Relaxed structures: Ru3Ir2Co2

In Ru3Ir2Co2, every Co atom was replaced by Ni or Cu. Each began in the structure of Ru3Ir2Co2, and the atoms and the lattice relaxed within its symmetry.

Ru3Ir2Co2 (R-3m), spin-polarized, relaxed in r2SCAN:
{"group": "R-3m", "cell": {"a": 2.663, "c": 44.927}, "sites": [["Co", "6c", 0, 0, 0.0719], ["Ir", "6c", 0, 0, 0.3586], ["Ru", "3b", 0, 0, 0.5], ["Ru", "6c", 0, 0, 0.215]]}

Ru3Ir2Ni2 (R-3m), relaxed in PBEsol:
{"group": "R-3m", "cell": {"a": 2.651, "c": 44.433}, "sites": [["Ir", "6c", 0, 0, 0.3583], ["Ni", "6c", 0, 0, 0.0716], ["Ru", "3b", 0, 0, 0.5], ["Ru", "6c", 0, 0, 0.2151]]}

Ru3Ir2Cu2 (R-3m), relaxed in PBEsol:
{"group": "R-3m", "cell": {"a": 2.664, "c": 45.026}, "sites": [["Cu", "6c", 0, 0, 0.0717], ["Ir", "6c", 0, 0, 0.3576], ["Ru", "3b", 0, 0, 0.5], ["Ru", "6c", 0, 0, 0.214]]}
